Monoclinic SrWF6 from first principles

This crystal was derived from SrMoF6 (C2/m) by replacing Mo by W.

Structure relaxed by PBEsol in the program VASP.

Computing times, on virtual CPUs of a shared Intel Xeon server
Method | k-points | One run
PBEsol (VASP) | 8×8×7 | 4.3 min on 2 CPUs
r2SCAN (VASP) | 8×8×7 | 5.7 min on 4 CPUs
One run is the wall time to compute the 8-atom cell from scratch, at fixed geometry with those k-points, plus any analysis of its bands, orbitals and charges, which differs between methods.

A machine-learned potential finds that this structure, once disturbed, distorts and gains at least 67 meV per atom.

The crystal is monoclinic (C2/m). Its primitive cell in JSON:
{"lattice_angstrom": [[3.3571, -3.1865, -0.1314], [3.3571, 3.1865, -0.1314], [-1.744, 0.0, 5.4213]], "species": ["F", "F", "F", "F", "F", "F", "Sr", "W"], "fractional": [[0.2089, 0.2089, 0.4828], [0.7911, 0.7911, 0.5172], [0.7929, 0.4015, 0.7913], [0.2071, 0.5985, 0.2087], [0.5985, 0.2071, 0.2087], [0.4015, 0.7929, 0.7913], [0.0, 0.0, 0.0], [0.5, 0.5, 0.5]]}

W has 6 F at 1.92 to 2.00 Å.

Property | PBEsol
Formation energy (eV/atom) | −2.825
Volume per atom (Å³) | 14.32

It has no band gap in PBEsol. The hybrid HSE06 in the program VASP has no result, as it failed a test of convergence. The machine-learned potential SevenNet-0 has no result, as it relaxes the parent to another structure.